Relaxed structures: InGaO3

Biaxial strain was applied to InGaO3 in the (11-20) plane. Positive strain is tensile. The atoms and the rest of the lattice relaxed, so that the only stress is the imposed one.

InGaO3 (R3c), -3% biaxial strain in the (11-20) plane, relaxed in PBE (VASP):
{"group": "Cc", "cell": {"a": 8.955, "b": 5.457, "c": 5.434, "beta": 123.32}, "sites": [["Ga", "4a", 0.103, 0.2521, 0.065], ["In", "4a", 0.3864, 0.2464, 0.9033], ["O", "4a", 0.022, 0.0455, 0.2583], ["O", "4a", 0.1426, 0.4261, 0.7599], ["O", "4a", 0.3461, 0.129, 0.2634]]}

InGaO3 (R3c), -1.5% biaxial strain in the (11-20) plane, relaxed in PBE (VASP):
{"group": "Cc", "cell": {"a": 9.093, "b": 5.393, "c": 5.518, "beta": 123.32}, "sites": [["Ga", "4a", 0.1039, 0.2512, 0.0649], ["In", "4a", 0.387, 0.2483, 0.908], ["O", "4a", 0.0212, 0.0466, 0.2577], ["O", "4a", 0.1424, 0.4258, 0.7589], ["O", "4a", 0.3456, 0.1286, 0.2605]]}

InGaO3 (R3c), +1.5% biaxial strain in the (11-20) plane, relaxed in PBE (VASP):
{"group": "Cc", "cell": {"a": 9.37, "b": 5.268, "c": 5.686, "beta": 123.32}, "sites": [["Ga", "4a", 0.1066, 0.2483, 0.0659], ["In", "4a", 0.3878, 0.2515, 0.9166], ["O", "4a", 0.0196, 0.0481, 0.2577], ["O", "4a", 0.1423, 0.4256, 0.7554], ["O", "4a", 0.3437, 0.1271, 0.2543]]}

InGaO3 (R3c), +3% biaxial strain in the (11-20) plane, relaxed in PBE (VASP):
{"group": "Cc", "cell": {"a": 9.509, "b": 5.206, "c": 5.77, "beta": 123.32}, "sites": [["Ga", "4a", 0.1086, 0.2457, 0.0676], ["In", "4a", 0.3881, 0.2527, 0.9209], ["O", "4a", 0.019, 0.0479, 0.2586], ["O", "4a", 0.1423, 0.4259, 0.7523], ["O", "4a", 0.3421, 0.1257, 0.2507]]}

InGaO3 (R3c), +3% biaxial strain in the (11-20) plane, other dimensions held, relaxed in PBE (VASP):
{"group": "Cc", "cell": {"a": 9.509, "b": 5.33, "c": 5.77, "beta": 123.32}, "sites": [["Ga", "4a", 0.1087, 0.2466, 0.0719], ["In", "4a", 0.3893, 0.2511, 0.9216], ["O", "4a", 0.0177, 0.0475, 0.2558], ["O", "4a", 0.1424, 0.4257, 0.7502], ["O", "4a", 0.3419, 0.124, 0.2505]]}
